Relaxed structures: TaCuGa2

In TaCuGa2, one Ga atom in 16 was replaced by Ge, Cd or Hg. All runs used one cell of 32 atoms, in which the atoms and the lattice relaxed.

TaCuGa2 (P4/mmm), relaxed in PBEsol:
{"group": "P4/mmm", "cell": {"a": 3.91, "c": 3.761}, "sites": [["Cu", "1c", 0.5, 0.5, 0], ["Ga", "2e", 0, 0.5, 0.5], ["Ta", "1a", 0, 0, 0]]}

TaCuGa2 (P4/mmm), relaxed in r2SCAN+SOC:
{"group": "P4/mmm", "cell": {"a": 3.924, "c": 3.778}, "sites": [["Cu", "1c", 0.5, 0.5, 0], ["Ga", "2e", 0, 0.5, 0.5], ["Ta", "1a", 0, 0, 0]]}

Ge substituting for Ga in TaCuGa2 (P4/mmm), 1 in 16, relaxed in r2SCAN:
{"group": "Immm", "cell": {"a": 7.862, "b": 7.884, "c": 15.072}, "sites": [["Cu", "8l", 0, 0.2515, 0.3745], ["Cu", "8l", 0, 0.2545, 0.1261], ["Ga", "2b", 0, 0.5, 0.5], ["Ga", "2c", 0, 0, 0.5], ["Ga", "2d", 0, 0.5, 0], ["Ga", "4i", 0, 0, 0.2504], ["Ga", "4j", 0, 0.5, 0.2517], ["Ga", "8k", 0.25, 0.25, 0.25], ["Ga", "8n", 0.2459, 0.2468, 0.5], ["Ge", "2a", 0, 0, 0], ["Ta", "8m", 0.2455, 0, 0.1232], ["Ta", "8m", 0.25, 0.5, 0.1254]]}

Ge substituting for Ga in TaCuGa2 (P4/mmm), 1 in 16, relaxed in PBEsol:
{"group": "Immm", "cell": {"a": 7.835, "b": 7.857, "c": 15.0}, "sites": [["Cu", "8l", 0, 0.2514, 0.3745], ["Cu", "8l", 0, 0.2543, 0.1261], ["Ga", "2b", 0, 0.5, 0.5], ["Ga", "2c", 0, 0, 0.5], ["Ga", "2d", 0, 0.5, 0], ["Ga", "4i", 0, 0, 0.2503], ["Ga", "4j", 0, 0.5, 0.2519], ["Ga", "8k", 0.25, 0.25, 0.25], ["Ga", "8n", 0.246, 0.2469, 0.5], ["Ge", "2a", 0, 0, 0], ["Ta", "8m", 0.2454, 0, 0.1231], ["Ta", "8m", 0.2498, 0.5, 0.1254]]}

Ge substituting for Ga in TaCuGa2 (P4/mmm), 1 in 16, relaxed in r2SCAN+SOC:
{"group": "Immm", "cell": {"a": 7.863, "b": 7.885, "c": 15.064}, "sites": [["Cu", "8l", 0, 0.2515, 0.3744], ["Cu", "8l", 0, 0.2545, 0.1261], ["Ga", "2b", 0, 0.5, 0.5], ["Ga", "2c", 0, 0, 0.5], ["Ga", "2d", 0, 0.5, 0], ["Ga", "4i", 0, 0, 0.2504], ["Ga", "4j", 0, 0.5, 0.2518], ["Ga", "8k", 0.25, 0.25, 0.25], ["Ga", "8n", 0.2458, 0.2468, 0.5], ["Ge", "2a", 0, 0, 0], ["Ta", "8m", 0.2455, 0, 0.1232], ["Ta", "8m", 0.2499, 0.5, 0.1254]]}

Ge substituting for Ga in TaCuGa2 (P4/mmm), 1 in 16, relaxed in HSE06:
{"group": "Immm", "cell": {"a": 7.891, "b": 7.917, "c": 15.115}, "sites": [["Cu", "8l", 0, 0.2458, 0.3741], ["Cu", "8l", 0, 0.2484, 0.1256], ["Ga", "2a", 0, 0, 0], ["Ga", "2c", 0, 0, 0.5], ["Ga", "2d", 0, 0.5, 0], ["Ga", "4i", 0, 0, 0.2486], ["Ga", "4j", 0, 0.5, 0.2495], ["Ga", "8k", 0.25, 0.25, 0.25], ["Ga", "8n", 0.2462, 0.2532, 0], ["Ge", "2b", 0, 0.5, 0.5], ["Ta", "8m", 0.2453, 0.5, 0.3768], ["Ta", "8m", 0.2499, 0.5, 0.1253]]}

Cd substituting for Ga in TaCuGa2 (P4/mmm), 1 in 16, relaxed in r2SCAN:
{"group": "Immm", "cell": {"a": 7.836, "b": 7.913, "c": 15.197}, "sites": [["Cd", "2d", 0, 0.5, 0], ["Cu", "8m", 0.2456, 0.5, 0.3748], ["Cu", "8m", 0.2488, 0.5, 0.1268], ["Ga", "2a", 0, 0, 0], ["Ga", "2b", 0, 0.5, 0.5], ["Ga", "2c", 0, 0, 0.5], ["Ga", "4i", 0, 0, 0.2528], ["Ga", "4j", 0, 0.5, 0.248], ["Ga", "8k", 0.25, 0.25, 0.25], ["Ga", "8n", 0.2486, 0.249, 0], ["Ta", "8l", 0, 0.2393, 0.128], ["Ta", "8l", 0, 0.2503, 0.3751]]}

Cd substituting for Ga in TaCuGa2 (P4/mmm), 1 in 16, relaxed in PBEsol:
{"group": "Immm", "cell": {"a": 7.806, "b": 7.879, "c": 15.128}, "sites": [["Cd", "2a", 0, 0, 0], ["Cu", "8m", 0.2458, 0, 0.3748], ["Cu", "8m", 0.2486, 0, 0.1266], ["Ga", "2b", 0, 0.5, 0.5], ["Ga", "2c", 0, 0, 0.5], ["Ga", "2d", 0, 0.5, 0], ["Ga", "4i", 0, 0, 0.2481], ["Ga", "4j", 0, 0.5, 0.253], ["Ga", "8k", 0.25, 0.25, 0.25], ["Ga", "8n", 0.2485, 0.2507, 0], ["Ta", "8l", 0, 0.2496, 0.3751], ["Ta", "8l", 0, 0.2607, 0.1281]]}

Cd substituting for Ga in TaCuGa2 (P4/mmm), 1 in 16, relaxed in r2SCAN+SOC:
{"group": "Immm", "cell": {"a": 7.836, "b": 7.912, "c": 15.194}, "sites": [["Cd", "2d", 0, 0.5, 0], ["Cu", "8m", 0.2456, 0.5, 0.3748], ["Cu", "8m", 0.2488, 0.5, 0.1267], ["Ga", "2a", 0, 0, 0], ["Ga", "2b", 0, 0.5, 0.5], ["Ga", "2c", 0, 0, 0.5], ["Ga", "4i", 0, 0, 0.2528], ["Ga", "4j", 0, 0.5, 0.248], ["Ga", "8k", 0.25, 0.25, 0.25], ["Ga", "8n", 0.2486, 0.249, 0], ["Ta", "8l", 0, 0.2393, 0.128], ["Ta", "8l", 0, 0.2503, 0.3751]]}

Cd substituting for Ga in TaCuGa2 (P4/mmm), 1 in 16, relaxed in HSE06:
{"group": "Immm", "cell": {"a": 7.879, "b": 7.952, "c": 15.223}, "sites": [["Cd", "2a", 0, 0, 0], ["Cu", "8m", 0.246, 0, 0.3747], ["Cu", "8m", 0.2488, 0, 0.1265], ["Ga", "2b", 0, 0.5, 0.5], ["Ga", "2c", 0, 0, 0.5], ["Ga", "2d", 0, 0.5, 0], ["Ga", "4i", 0, 0, 0.2481], ["Ga", "4j", 0, 0.5, 0.2525], ["Ga", "8k", 0.25, 0.25, 0.25], ["Ga", "8n", 0.2486, 0.2509, 0], ["Ta", "8l", 0, 0.2496, 0.3751], ["Ta", "8l", 0, 0.2603, 0.128]]}

Hg substituting for Ga in TaCuGa2 (P4/mmm), 1 in 16, relaxed in r2SCAN:
{"group": "Immm", "cell": {"a": 7.84, "b": 7.916, "c": 15.213}, "sites": [["Cu", "8m", 0.246, 0, 0.3743], ["Cu", "8m", 0.2499, 0, 0.1277], ["Ga", "2b", 0, 0.5, 0.5], ["Ga", "2c", 0, 0, 0.5], ["Ga", "2d", 0, 0.5, 0], ["Ga", "4i", 0, 0, 0.2484], ["Ga", "4j", 0, 0.5, 0.2529], ["Ga", "8k", 0.25, 0.25, 0.25], ["Ga", "8n", 0.2495, 0.253, 0], ["Hg", "2a", 0, 0, 0], ["Ta", "8l", 0, 0.2496, 0.3752], ["Ta", "8l", 0, 0.2605, 0.1282]]}

Hg substituting for Ga in TaCuGa2 (P4/mmm), 1 in 16, relaxed in PBEsol:
{"group": "Immm", "cell": {"a": 7.81, "b": 7.881, "c": 15.145}, "sites": [["Cu", "8m", 0.246, 0.5, 0.3743], ["Cu", "8m", 0.2496, 0.5, 0.1275], ["Ga", "2a", 0, 0, 0], ["Ga", "2b", 0, 0.5, 0.5], ["Ga", "2c", 0, 0, 0.5], ["Ga", "4i", 0, 0, 0.2531], ["Ga", "4j", 0, 0.5, 0.2483], ["Ga", "8k", 0.25, 0.25, 0.25], ["Ga", "8n", 0.2493, 0.2474, 0], ["Hg", "2d", 0, 0.5, 0], ["Ta", "8l", 0, 0.2393, 0.1283], ["Ta", "8l", 0, 0.2504, 0.3751]]}

Hg substituting for Ga in TaCuGa2 (P4/mmm), 1 in 16, relaxed in r2SCAN+SOC:
{"group": "Immm", "cell": {"a": 7.841, "b": 7.912, "c": 15.206}, "sites": [["Cu", "8m", 0.2462, 0, 0.3743], ["Cu", "8m", 0.2498, 0, 0.1275], ["Ga", "2b", 0, 0.5, 0.5], ["Ga", "2c", 0, 0, 0.5], ["Ga", "2d", 0, 0.5, 0], ["Ga", "4i", 0, 0, 0.2484], ["Ga", "4j", 0, 0.5, 0.2529], ["Ga", "8k", 0.25, 0.25, 0.25], ["Ga", "8n", 0.2494, 0.2527, 0], ["Hg", "2a", 0, 0, 0], ["Ta", "8l", 0, 0.2496, 0.3752], ["Ta", "8l", 0, 0.2603, 0.1281]]}

Hg substituting for Ga in TaCuGa2 (P4/mmm), 1 in 16, relaxed in HSE06:
{"group": "Immm", "cell": {"a": 7.884, "b": 7.951, "c": 15.236}, "sites": [["Cu", "8m", 0.2465, 0, 0.3743], ["Cu", "8m", 0.2498, 0, 0.1272], ["Ga", "2b", 0, 0.5, 0.5], ["Ga", "2c", 0, 0, 0.5], ["Ga", "2d", 0, 0.5, 0], ["Ga", "4i", 0, 0, 0.2485], ["Ga", "4j", 0, 0.5, 0.2526], ["Ga", "8k", 0.25, 0.25, 0.25], ["Ga", "8n", 0.2493, 0.2524, 0], ["Hg", "2a", 0, 0, 0], ["Ta", "8l", 0, 0.2495, 0.3752], ["Ta", "8l", 0, 0.2599, 0.1281]]}
